Hexagonal Li2IrSi3 from first principles

The starting structure is a calculated one from the Open Quantum Materials Database.

The geometry is from r2SCAN (our DFT code, 500 eV cutoff) under symmetry constraints. Single-point runs followed with the hybrid HSE06 (our DFT code). Values from PBEsol (our DFT code) follow a separate relaxation.

Computing times, on virtual CPUs of a shared AMD EPYC server
Method | k-points | One run
r2SCAN (our DFT code) | 7×7×4 | 29 s on 1 CPU
r2SCAN (VASP) | 7×7×4 | not given
PBEsol (our DFT code) | 7×7×4 | 20 s on 1 CPU
r2SCAN+SOC (our DFT code) | 7×7×4 | 62 s on 1 CPU
HSE06 (our DFT code) | 7×7×4 | 47 s on 4 CPUs
HSE12 (our DFT code) | 7×7×4 | 48 s on 4 CPUs
One run is the wall time to compute the 12-atom cell from scratch, at fixed geometry with those k-points, plus any analysis of its bands, orbitals and charges, which differs between methods.

HSE06 tends to make a metal's bands too wide and its moments too large, so a GGA is often nearer to measurement. The density of states is a broadened average over interpolated bands, and can be 20% or more from the value at the Fermi level itself.

Property | r2SCAN | HSE06 | PBEsol
Formation energy (eV/atom) | −0.510 | n/a | −0.514
Volume per atom (Å³) | 14.10 | n/a | 14.03
Bulk modulus (GPa) | n/a | n/a | 121
Density of states within 0.4 eV of E_F (states/eV per atom) | 0.27 | 0.23 | 0.30
Shear modulus (GPa) | n/a | n/a | 72

It has no band gap in r2SCAN, and the states at the Fermi level are mainly Si p and Ir d. It has none in HSE06 or HSE12 either. The machine-learned potential MACE-MPA-0 disagrees on the shear modulus, giving 48 GPa.

The measured lattice constant a is 5.01762 Å at 293 K (Hirai et al., 2014), while r2SCAN gives 4.983 Å. The measured lattice constant c is 7.84022 Å at 293 K (Hirai et al., 2014), while r2SCAN gives 7.869 Å. The measured volume per atom is 14.25 Å³ at 293 K (Hirai et al., 2014), while r2SCAN gives 14.10 Å³.

At 0 K, PBEsol finds no imaginary vibration at the zone centre.

data_Li2IrSi3
_symmetry_space_group_name_H-M 'P63/mmc'
_symmetry_Int_Tables_number 194
_cell_length_a 4.983
_cell_length_b 4.983
_cell_length_c 7.869
_cell_angle_alpha 90
_cell_angle_beta 90
_cell_angle_gamma 120
loop_
_atom_site_label
_atom_site_fract_x
_atom_site_fract_y
_atom_site_fract_z
Li1 0.3333 0.6667 0.0584
Si1 0.3422 0.1711 0.25
Ir1 0 0 0